Relaxed structures: FeTaTe3

In FeTaTe3, a fraction x of the Te atoms was replaced by Se. Every composition used one cell of 10 atoms with 6 of these sites, and the atoms and the lattice relaxed.

FeTaTe3 (P21/m), spin-polarized, relaxed in r2SCAN+D3(BJ):
{"group": "P2_1/m", "cell": {"a": 7.538, "b": 3.64, "c": 10.041, "beta": 109.94}, "sites": [["Fe", "2e", 0.3922, 0.75, 0.4128], ["Ta", "2e", 0.1746, 0.25, 0.2029], ["Te", "2e", 0.0302, 0.75, 0.3437], ["Te", "2e", 0.2112, 0.75, 0.9965], ["Te", "2e", 0.4359, 0.75, 0.6853]]}

FeTaTe3 (P21/m), spin-polarized, relaxed in rVV10:
{"group": "P2_1/m", "cell": {"a": 7.595, "b": 3.638, "c": 10.135, "beta": 109.77}, "sites": [["Fe", "2e", 0.394, 0.75, 0.412], ["Ta", "2e", 0.1775, 0.25, 0.2051], ["Te", "2e", 0.0294, 0.75, 0.3456], ["Te", "2e", 0.2135, 0.75, 0.9945], ["Te", "2e", 0.4306, 0.75, 0.6817]]}

FeTaTe3 (P21/m), spin-polarized, relaxed in HSE06+D3(BJ):
{"group": "P2_1/m", "cell": {"a": 7.287, "b": 3.613, "c": 9.81, "beta": 107.17}, "sites": [["Fe", "2e", 0.3709, 0.75, 0.4064], ["Ta", "2e", 0.1615, 0.25, 0.1974], ["Te", "2e", 0.0063, 0.75, 0.3436], ["Te", "2e", 0.2193, 0.75, 0.9933], ["Te", "2e", 0.4445, 0.75, 0.6959]]}

Fe2Ta2Te5Se (Pm), spin-polarized, relaxed in rVV10:
{"group": "Pm", "cell": {"a": 7.391, "b": 3.651, "c": 10.112, "beta": 110.04}, "sites": [["Fe", "1a", 0.6063, 0, 0.5857], ["Fe", "1b", 0.3951, 0.5, 0.4116], ["Se", "1a", 0.5544, 0, 0.3316], ["Ta", "1a", 0.1827, 0, 0.2068], ["Ta", "1b", 0.8284, 0.5, 0.7937], ["Te", "1a", 0.7815, 0, 0.0012], ["Te", "1a", 0.9786, 0, 0.6528], ["Te", "1b", 0.0177, 0.5, 0.3388], ["Te", "1b", 0.2285, 0.5, 0.9992], ["Te", "1b", 0.4269, 0.5, 0.6785]]}

Fe2Ta2Te5Se (Pm), spin-polarized, relaxed in HSE06+D3(BJ):
{"group": "Pm", "cell": {"a": 7.139, "b": 3.616, "c": 9.747, "beta": 106.61}, "sites": [["Fe", "1a", 0.6388, 0, 0.589], ["Fe", "1b", 0.3645, 0.5, 0.4031], ["Se", "1a", 0.5316, 0, 0.3162], ["Ta", "1a", 0.1615, 0, 0.196], ["Ta", "1b", 0.846, 0.5, 0.8049], ["Te", "1a", 0.0075, 0, 0.6582], ["Te", "1a", 0.774, 0, 0.0052], ["Te", "1b", 0.2342, 0.5, 0.9968], ["Te", "1b", 0.4495, 0.5, 0.6923], ["Te", "1b", 0.9924, 0.5, 0.3383]]}

FeTaTeSe2 (Pm), spin-polarized, not the ground state, relaxed in rVV10:
{"group": "Pm", "cell": {"a": 7.069, "b": 3.533, "c": 9.883, "beta": 109.89}, "sites": [["Fe", "1a", 0.6069, 0, 0.5909], ["Fe", "1b", 0.3832, 0.5, 0.4135], ["Se", "1a", 0.5561, 0, 0.3362], ["Se", "1a", 0.7939, 0, 0.9899], ["Se", "1a", 0.971, 0, 0.6657], ["Se", "1b", 0.4379, 0.5, 0.6714], ["Ta", "1a", 0.166, 0, 0.1977], ["Ta", "1b", 0.832, 0.5, 0.7984], ["Te", "1b", 0.2586, 0.5, 0.9967], ["Te", "1b", 0.9945, 0.5, 0.3395]]}

FeTaTeSe2 (Pm), spin-polarized, not the ground state, relaxed in HSE06+D3(BJ):
{"group": "Pm", "cell": {"a": 6.9, "b": 3.514, "c": 9.475, "beta": 105.59}, "sites": [["Fe", "1a", 0.6467, 0, 0.591], ["Fe", "1b", 0.3455, 0.5, 0.4137], ["Se", "1a", 0.0022, 0, 0.6701], ["Se", "1a", 0.5231, 0, 0.3177], ["Se", "1a", 0.7886, 0, 0.9942], ["Se", "1b", 0.4718, 0.5, 0.6883], ["Ta", "1a", 0.1484, 0, 0.1884], ["Ta", "1b", 0.8507, 0.5, 0.8074], ["Te", "1b", 0.2566, 0.5, 0.9922], ["Te", "1b", 0.9664, 0.5, 0.337]]}

Fe2Ta2TeSe5 (Pm), spin-polarized, not the ground state, relaxed in rVV10:
{"group": "Pm", "cell": {"a": 7.062, "b": 3.495, "c": 9.617, "beta": 109.27}, "sites": [["Fe", "1a", 0.6169, 0, 0.5914], ["Fe", "1b", 0.3887, 0.5, 0.4096], ["Se", "1a", 0.5559, 0, 0.3265], ["Se", "1a", 0.7789, 0, 0.9981], ["Se", "1a", 0.9791, 0, 0.6684], ["Se", "1b", 0.2289, 0.5, 0.9978], ["Se", "1b", 0.4443, 0.5, 0.674], ["Ta", "1a", 0.1639, 0, 0.1828], ["Ta", "1b", 0.8384, 0.5, 0.8064], ["Te", "1b", 0.0051, 0.5, 0.3452]]}

Fe2Ta2TeSe5 (Pm), spin-polarized, not the ground state, relaxed in HSE06+D3(BJ):
{"group": "Pm", "cell": {"a": 6.879, "b": 3.496, "c": 9.273, "beta": 105.46}, "sites": [["Fe", "1a", 0.6544, 0, 0.5885], ["Fe", "1b", 0.3528, 0.5, 0.4085], ["Se", "1a", 0.0101, 0, 0.6755], ["Se", "1a", 0.5263, 0, 0.3066], ["Se", "1a", 0.7763, 0, 0.9997], ["Se", "1b", 0.2282, 0.5, 0.9975], ["Se", "1b", 0.4756, 0.5, 0.6885], ["Ta", "1a", 0.1475, 0, 0.1782], ["Ta", "1b", 0.8538, 0.5, 0.8142], ["Te", "1b", 0.975, 0.5, 0.3428]]}

FeTaSe3 (P21/m), spin-polarized, not the ground state, relaxed in rVV10:
{"group": "P2_1/m", "cell": {"a": 6.917, "b": 3.462, "c": 9.412, "beta": 107.57}, "sites": [["Fe", "2e", 0.385, 0.75, 0.409], ["Se", "2e", 0.0207, 0.75, 0.3381], ["Se", "2e", 0.2259, 0.75, 0.9949], ["Se", "2e", 0.4372, 0.75, 0.6749], ["Ta", "2e", 0.1634, 0.25, 0.1922]]}

FeTaSe3 (P21/m), spin-polarized, not the ground state, relaxed in HSE06+D3(BJ):
{"group": "P2_1/m", "cell": {"a": 6.736, "b": 3.484, "c": 9.103, "beta": 103.47}, "sites": [["Fe", "2e", 0.3451, 0.75, 0.4138], ["Se", "2e", 0.013, 0.25, 0.6677], ["Se", "2e", 0.2272, 0.75, 0.996], ["Se", "2e", 0.4739, 0.75, 0.6936], ["Ta", "2e", 0.1446, 0.25, 0.1858]]}
